Relaxed structures: TiSiO4

Biaxial strain was applied to TiSiO4 in the (001) plane. Positive strain is tensile. Indices refer to the conventional cell of the ordered crystal (Pnc2). The atoms and the rest of the lattice relaxed, so that the only stress is the imposed one.

TiSiO4 (Pnc2), -1% biaxial strain in the (001) plane, relaxed in PBE (VASP):
{"group": "Pnc2", "cell": {"a": 4.709, "b": 4.36, "c": 5.269}, "sites": [["O", "4c", 0.1567, 0.2427, 0.8906], ["O", "4c", 0.3103, 0.7072, 0.624], ["Si", "2a", 0, 0, 0.1558], ["Ti", "2b", 0.5, 0, 0.8152]]}

TiSiO4 (Pnc2), -2% biaxial strain in the (001) plane, relaxed in PBE (VASP):
{"group": "Pnc2", "cell": {"a": 4.662, "b": 4.316, "c": 5.317}, "sites": [["O", "4c", 0.1567, 0.2442, 0.8905], ["O", "4c", 0.3107, 0.7088, 0.623], ["Si", "2a", 0, 0, 0.1568], ["Ti", "2b", 0.5, 0, 0.8162]]}

TiSiO4 (Pnc2), -3% biaxial strain in the (001) plane, relaxed in PBE (VASP):
{"group": "Pnc2", "cell": {"a": 4.614, "b": 4.271, "c": 5.37}, "sites": [["O", "4c", 0.1566, 0.2456, 0.8903], ["O", "4c", 0.3112, 0.7106, 0.622], ["Si", "2a", 0, 0, 0.1579], ["Ti", "2b", 0.5, 0, 0.8173]]}

TiSiO4 (Pnc2), -3% biaxial strain in the (001) plane, other dimensions held, relaxed in PBE (VASP):
{"group": "Pnc2", "cell": {"a": 4.614, "b": 4.271, "c": 5.223}, "sites": [["O", "4c", 0.1566, 0.2463, 0.8933], ["O", "4c", 0.3109, 0.7089, 0.6214], ["Si", "2a", 0, 0, 0.1567], ["Ti", "2b", 0.5, 0, 0.8139]]}
